Relaxed structures: DyRu2BP

Biaxial strain was applied to DyRu2BP in the (001) plane. Positive strain is tensile. Indices refer to the conventional cell of the ordered crystal (Cmcm). The atoms and the rest of the lattice relaxed, so that the only stress is the imposed one.

DyRu2BP (Cmcm), -1.5% biaxial strain in the (001) plane, spin-polarized, relaxed in PBEsol:
{"group": "Cmcm", "cell": {"a": 3.759, "b": 10.801, "c": 7.093}, "sites": [["B", "4a", 0, 0, 0], ["Dy", "4c", 0, 0.4528, 0.25], ["P", "4c", 0, 0.2694, 0.75], ["Ru", "8f", 0, 0.1718, 0.0602]]}

DyRu2BP (Cmcm), -1.5% biaxial strain in the (001) plane, spin-polarized, relaxed in HSE06:
{"group": "Cmcm", "cell": {"a": 3.793, "b": 10.748, "c": 7.106}, "sites": [["B", "4a", 0, 0, 0], ["Dy", "4c", 0, 0.4526, 0.75], ["P", "4c", 0, 0.2681, 0.25], ["Ru", "8f", 0, 0.1714, 0.5596]]}
